Trigonal Li2MgPbGe2 from first principles

This crystal was built from Li2MgSnGe2 (R3m; itself made from LiAlGe by substitution) by replacing Sn by Pb.

How was it computed?
PBE: plane-wave DFT (VASP), gave the structure
PET-OMat-S: machine-learned potential, relaxed for itself

Computing times, on virtual CPUs of a shared server
Method | k-points | One run
PBE (VASP) | 10×10×10 | 2.8 min on 4 CPUs
r2SCAN (VASP) | 10×10×10 | 1.8 min on 6 CPUs
PET-OMat-S | n/a | under 1 s on 1 CPU
One run is the wall time to compute the 6-atom cell from scratch, at fixed geometry with those k-points, plus any analysis of its bands, orbitals and charges, which differs between methods.

The density of states is a broadened average over interpolated bands, and can be 20% or more from the value at the Fermi level itself.

What does the calculation predict?
Property | PBE | PET-OMat-S
Formation energy (eV/atom) | −0.171 | −0.163
Volume per atom (Å³) | 22.58 | 22.45
Bulk modulus (GPa) | n/a | 37
Density of states at E_F (states/eV per atom) | 0.22 | n/a

It has no band gap in PBE.

What is known of its stability?
At 0 K, PET-OMat-S finds no imaginary vibration in a supercell of 48 atoms.

Where are the atoms?
Trigonal, R3m (No. 160, hexagonal axes), with a = 4.573 Å, c = 22.440 Å
Li 3a (0, 0, 0.7465), 3a (0, 0, 0.2574)
Mg 3a (0, 0, 0.9937)
Ge 3a (0, 0, 0.1182), 3a (0, 0, 0.6295)
Pb 3a (0, 0, 0.5047)